Relaxed structures: WTi3O8

Biaxial strain was applied to WTi3O8 in the (001) plane. Positive strain is tensile. Indices refer to the conventional cell of the ordered crystal (Immm). On the tetragonal axes of the simpler crystal in which Ti and W aren't told apart, (001) is of the type {110}. The atoms and the rest of the lattice relaxed, so that the only stress is the imposed one.

WTi3O8 (Immm), spin-polarized, relaxed in PBEsol (VASP) (doubtful):
{"group": "Immm", "cell": {"a": 5.862, "b": 6.539, "c": 6.654}, "sites": [["O", "4g", 0, 0.3001, 0], ["O", "4h", 0, 0.1978, 0.5], ["O", "8m", 0.246, 0, 0.1997], ["Ti", "2b", 0, 0.5, 0.5], ["Ti", "4f", 0.2455, 0, 0.5], ["W", "2a", 0, 0, 0]]}

WTi3O8 (Immm), -2.4% biaxial strain in the (001) plane, spin-polarized, relaxed in r2SCAN (VASP):
{"group": "Immm", "cell": {"a": 5.806, "b": 6.38, "c": 6.706}, "sites": [["O", "4g", 0, 0.3021, 0], ["O", "4h", 0, 0.1981, 0.5], ["O", "8m", 0.2483, 0, 0.201], ["Ti", "2b", 0, 0.5, 0.5], ["Ti", "4f", 0.2459, 0, 0.5], ["W", "2a", 0, 0, 0]]}

WTi3O8 (Immm), -2.4% biaxial strain in the (001) plane, spin-polarized, relaxed in PBEsol (VASP) (doubtful):
{"group": "Immm", "cell": {"a": 5.721, "b": 6.382, "c": 6.727}, "sites": [["O", "4g", 0, 0.3008, 0], ["O", "4h", 0, 0.1996, 0.5], ["O", "8m", 0.2458, 0, 0.203], ["Ti", "2b", 0, 0.5, 0.5], ["Ti", "4f", 0.2455, 0, 0.5], ["W", "2a", 0, 0, 0]]}

WTi3O8 (Immm), -1.2% biaxial strain in the (001) plane, spin-polarized, relaxed in r2SCAN (VASP):
{"group": "Immm", "cell": {"a": 5.877, "b": 6.459, "c": 6.668}, "sites": [["O", "4g", 0, 0.3018, 0], ["O", "4h", 0, 0.1972, 0.5], ["O", "8m", 0.249, 0, 0.1996], ["Ti", "2b", 0, 0.5, 0.5], ["Ti", "4f", 0.246, 0, 0.5], ["W", "2a", 0, 0, 0]]}

WTi3O8 (Immm), -1.2% biaxial strain in the (001) plane, spin-polarized, relaxed in PBEsol (VASP) (doubtful):
{"group": "Immm", "cell": {"a": 5.792, "b": 6.46, "c": 6.69}, "sites": [["O", "4g", 0, 0.3005, 0], ["O", "4h", 0, 0.1988, 0.5], ["O", "8m", 0.2458, 0, 0.2012], ["Ti", "2b", 0, 0.5, 0.5], ["Ti", "4f", 0.2455, 0, 0.5], ["W", "2a", 0, 0, 0]]}

WTi3O8 (Immm), +1.2% biaxial strain in the (001) plane, spin-polarized, relaxed in r2SCAN (VASP):
{"group": "Immm", "cell": {"a": 6.02, "b": 6.59, "c": 6.616}, "sites": [["O", "4i", 0, 0, 0.3005], ["O", "4j", 0, 0.5, 0.1944], ["O", "8n", 0.2487, 0.303, 0.5], ["Ti", "2b", 0, 0.5, 0.5], ["Ti", "4f", 0.2456, 0.5, 0], ["W", "2a", 0, 0, 0]]}

WTi3O8 (Immm), +1.2% biaxial strain in the (001) plane, spin-polarized, relaxed in PBEsol (VASP) (doubtful):
{"group": "Immm", "cell": {"a": 5.932, "b": 6.617, "c": 6.619}, "sites": [["O", "4g", 0, 0.2995, 0], ["O", "4h", 0, 0.1968, 0.5], ["O", "8m", 0.2462, 0, 0.1983], ["Ti", "2b", 0, 0.5, 0.5], ["Ti", "4f", 0.2452, 0, 0.5], ["W", "2a", 0, 0, 0]]}

WTi3O8 (Immm), +2.4% biaxial strain in the (001) plane, spin-polarized, relaxed in r2SCAN (VASP):
{"group": "Immm", "cell": {"a": 6.091, "b": 6.548, "c": 6.694}, "sites": [["O", "4i", 0, 0, 0.2993], ["O", "4j", 0, 0.5, 0.1924], ["O", "8n", 0.2469, 0.3041, 0.5], ["Ti", "2b", 0, 0.5, 0.5], ["Ti", "4f", 0.2448, 0.5, 0], ["W", "2a", 0, 0, 0]]}

WTi3O8 (Immm), +2.4% biaxial strain in the (001) plane, spin-polarized, relaxed in PBEsol (VASP) (doubtful):
{"group": "Immm", "cell": {"a": 6.003, "b": 6.583, "c": 6.696}, "sites": [["O", "4i", 0, 0, 0.2988], ["O", "4j", 0, 0.5, 0.1954], ["O", "8n", 0.2465, 0.197, 0], ["Ti", "2b", 0, 0.5, 0.5], ["Ti", "4f", 0.2448, 0.5, 0], ["W", "2a", 0, 0, 0]]}

WTi3O8 (Immm), +2.4% biaxial strain in the (001) plane, other dimensions held, spin-polarized, relaxed in r2SCAN (VASP):
{"group": "Immm", "cell": {"a": 6.091, "b": 6.629, "c": 6.694}, "sites": [["O", "4i", 0, 0, 0.2999], ["O", "4j", 0, 0.5, 0.1924], ["O", "8n", 0.2484, 0.3045, 0.5], ["Ti", "2b", 0, 0.5, 0.5], ["Ti", "4f", 0.2449, 0.5, 0], ["W", "2a", 0, 0, 0]]}

WTi3O8 (Immm), +2.4% biaxial strain in the (001) plane, other dimensions held, spin-polarized, relaxed in PBEsol (VASP) (doubtful):
{"group": "Immm", "cell": {"a": 6.003, "b": 6.654, "c": 6.696}, "sites": [["O", "4i", 0, 0, 0.2992], ["O", "4j", 0, 0.5, 0.1953], ["O", "8n", 0.2456, 0.1966, 0], ["Ti", "2b", 0, 0.5, 0.5], ["Ti", "4f", 0.2448, 0.5, 0], ["W", "2a", 0, 0, 0]]}
